Relaxed structures: Li2ZnBr2I2

A uniaxial stress strained Li2ZnBr2I2 along [010]. Positive strain is tensile. Indices refer to the conventional cell of the ordered crystal (P1). On the tetragonal axes of the simpler crystal in which Br and I aren't told apart, [010] is of the type <100>. The atoms and the rest of the lattice relaxed, so that the only stress is the imposed one.

Li2ZnBr2I2 (P1), relaxed in HSE06 (our DFT code):
7
Lattice="-0.0269 0.004 5.9606 6.0625 0.0315 0.0034 -2.8839 6.1652 -2.9065" pbc="T T T"
I -1.261 4.58 -1.431
Zn 0.212 6.165 0.044
Li 3.133 3.104 0.211
Br 4.509 1.432 1.536
Br 1.659 4.767 1.452
I 1.598 1.591 4.387
Li 5.922 0.046 5.93

Li2ZnBr2I2 (P1), relaxed in SG4 (VASP):
7
Lattice="-0.0279 0.0142 5.8876 5.9839 0.0059 0.002 -2.8715 6.0828 -2.8598" pbc="T T T"
I -1.242 4.498 -1.435
Zn 0.182 6.075 0.051
Li 3.078 3.046 0.225
Br 1.574 4.663 1.465
Br 4.486 1.423 1.553
I 1.561 1.588 4.302
Li 5.836 0.033 5.854

Li2ZnBr2I2 (P1), -1% uniaxial strain along [010], relaxed in HSE06 (our DFT code):
7
Lattice="-0.0238 0.0068 5.9901 6.0038 0.0278 0.0061 -2.8604 6.1824 -2.9193" pbc="T T T"
I -1.253 4.597 -1.435
Zn 0.208 6.186 0.047
Li 3.101 3.107 0.216
Br 4.475 1.437 1.546
Br 1.639 4.777 1.46
I 1.58 1.595 4.411
Li 5.863 0.04 5.96

Li2ZnBr2I2 (P1), -1% uniaxial strain along [010], relaxed in PBEsol (our DFT code):
7
Lattice="-0.025 0.0155 5.8727 5.9015 -0.0046 0.0045 -2.8437 6.0462 -2.8523" pbc="T T T"
I -1.228 4.459 -1.449
Zn 0.173 6.036 0.052
Li 3.031 3.017 0.228
Br 1.53 4.61 1.478
Br 4.451 1.426 1.561
I 1.52 1.589 4.282
Li 5.754 0.02 5.843

Li2ZnBr2I2 (P1), -1% uniaxial strain along [010], relaxed in r2SCAN (our DFT code):
7
Lattice="-0.0247 0.0075 5.9394 5.9771 0.0045 0.0052 -2.871 6.1405 -2.8935" pbc="T T T"
I -1.251 4.549 -1.449
Zn 0.185 6.13 0.044
Li 3.077 3.069 0.227
Br 1.579 4.708 1.464
Br 4.48 1.431 1.56
I 1.56 1.588 4.347
Li 5.829 0.021 5.91

Li2ZnBr2I2 (P1), -1% uniaxial strain along [010], relaxed in SG4 (VASP):
7
Lattice="-0.0234 0.0173 5.9192 5.9237 0.0023 0.0062 -2.8482 6.0993 -2.874" pbc="T T T"
I -1.233 4.515 -1.439
Zn 0.178 6.095 0.054
Li 3.046 3.048 0.23
Br 1.555 4.673 1.473
Br 4.452 1.429 1.565
I 1.543 1.592 4.329
Li 5.775 0.026 5.889

Li2ZnBr2I2 (P1), +1% uniaxial strain along [010], relaxed in HSE06 (our DFT code):
7
Lattice="-0.03 0.0016 5.931 6.1251 0.0356 0.0006 -2.909 6.1475 -2.8932" pbc="T T T"
I -1.271 4.563 -1.426
Zn 0.216 6.143 0.041
Li 3.167 3.1 0.206
Br 1.681 4.757 1.443
Br 4.546 1.427 1.526
I 1.617 1.587 4.363
Li 5.985 0.054 5.899

Li2ZnBr2I2 (P1), +1% uniaxial strain along [010], relaxed in PBEsol (our DFT code):
7
Lattice="-0.034 0.0083 5.808 6.0207 0.0047 -0.0041 -2.8875 6.0158 -2.8241" pbc="T T T"
I -1.243 4.425 -1.441
Zn 0.182 5.998 0.044
Li 3.097 3.017 0.215
Br 4.518 1.416 1.536
Br 1.572 4.593 1.46
I 1.554 1.581 4.228
Li 5.874 0.034 5.772

Li2ZnBr2I2 (P1), +1% uniaxial strain along [010], relaxed in r2SCAN (our DFT code):
7
Lattice="-0.0326 0.0011 5.8746 6.0979 0.0134 -0.0023 -2.9168 6.1107 -2.865" pbc="T T T"
I -1.266 4.516 -1.44
Zn 0.194 6.093 0.037
Li 3.143 3.067 0.216
Br 1.621 4.693 1.447
Br 4.549 1.42 1.536
I 1.595 1.581 4.293
Li 5.951 0.035 5.841

Li2ZnBr2I2 (P1), +1% uniaxial strain along [010], relaxed in SG4 (VASP):
7
Lattice="-0.0324 0.011 5.8558 6.0434 0.0099 -0.0023 -2.8942 6.0674 -2.8454" pbc="T T T"
I -1.25 4.481 -1.43
Zn 0.187 6.055 0.048
Li 3.11 3.045 0.219
Br 4.52 1.417 1.54
Br 1.594 4.654 1.457
I 1.578 1.584 4.275
Li 5.896 0.039 5.818

Li2ZnBr2I2 (P1), +2% uniaxial strain along [010], relaxed in HSE06 (our DFT code):
7
Lattice="-0.0328 -0.0004 5.9028 6.1857 0.0405 -0.002 -2.9325 6.1306 -2.8803" pbc="T T T"
I -1.279 4.546 -1.42
Zn 0.222 6.124 0.039
Li 3.199 3.099 0.201
Br 1.703 4.749 1.436
Br 4.581 1.423 1.515
I 1.636 1.583 4.341
Li 6.046 0.062 5.87

Li2ZnBr2I2 (P1), +2% uniaxial strain along [010], relaxed in PBEsol (our DFT code):
7
Lattice="-0.039 0.0049 5.7745 6.0804 0.01 -0.0091 -2.9086 6.0022 -2.8089" pbc="T T T"
I -1.25 4.409 -1.437
Zn 0.188 5.981 0.04
Li 3.13 3.019 0.209
Br 4.55 1.412 1.523
Br 1.594 4.587 1.451
I 1.571 1.577 4.201
Li 5.933 0.042 5.736

Li2ZnBr2I2 (P1), +2% uniaxial strain along [010], relaxed in r2SCAN (our DFT code):
7
Lattice="-0.0361 -0.0014 5.8435 6.1583 0.0185 -0.0056 -2.9394 6.0969 -2.8507" pbc="T T T"
I -1.273 4.501 -1.435
Zn 0.199 6.077 0.035
Li 3.176 3.068 0.21
Br 1.643 4.687 1.438
Br 4.583 1.416 1.524
I 1.613 1.578 4.268
Li 6.012 0.043 5.808

Li2ZnBr2I2 (P1), +2% uniaxial strain along [010], relaxed in SG4 (VASP):
7
Lattice="-0.0369 0.0071 5.8217 6.1032 0.0144 -0.0067 -2.9165 6.0548 -2.8308" pbc="T T T"
I -1.258 4.467 -1.426
Zn 0.192 6.039 0.043
Li 3.143 3.047 0.212
Br 1.614 4.647 1.447
Br 4.553 1.413 1.526
I 1.595 1.579 4.247
Li 5.956 0.046 5.782

Li2ZnBr2I2 (P1), +2% uniaxial strain along [010], other dimensions held, relaxed in HSE06 (our DFT code):
7
Lattice="-0.0276 0.0038 5.9616 6.1857 0.0316 0.0033 -2.9436 6.1653 -2.9072" pbc="T T T"
I -1.29 4.583 -1.416
Zn 0.214 6.159 0.046
Li 3.193 3.107 0.21
Br 1.702 4.783 1.439
Br 4.573 1.418 1.526
I 1.649 1.582 4.391
Li 6.046 0.052 5.934

Li2ZnBr2I2 (P1), +2% uniaxial strain along [010], other dimensions held, relaxed in PBEsol (our DFT code):
7
Lattice="-0.0302 0.0116 5.84 6.0804 -0.0002 0.0001 -2.923 6.0309 -2.8383" pbc="T T T"
I -1.26 4.443 -1.433
Zn 0.179 6.012 0.051
Li 3.121 3.022 0.219
Br 4.545 1.407 1.539
Br 1.593 4.618 1.459
I 1.584 1.577 4.257
Li 5.937 0.031 5.812

Li2ZnBr2I2 (P1), +2% uniaxial strain along [010], other dimensions held, relaxed in r2SCAN (our DFT code):
7
Lattice="-0.0291 0.0044 5.9075 6.1583 0.0088 0.0017 -2.9523 6.1254 -2.8795" pbc="T T T"
I -1.283 4.534 -1.432
Zn 0.192 6.107 0.044
Li 3.168 3.072 0.22
Br 1.641 4.716 1.445
Br 4.577 1.411 1.539
I 1.625 1.578 4.322
Li 6.014 0.032 5.88

Li2ZnBr2I2 (P1), +2% uniaxial strain along [010], other dimensions held, relaxed in SG4 (VASP):
7
Lattice="-0.0285 0.0143 5.8875 6.1032 0.0057 0.0021 -2.9292 6.082 -2.8597" pbc="T T T"
I -1.269 4.499 -1.42
Zn 0.185 6.069 0.053
Li 3.134 3.05 0.223
Br 4.546 1.409 1.541
Br 1.616 4.679 1.454
I 1.609 1.578 4.304
Li 5.96 0.037 5.858
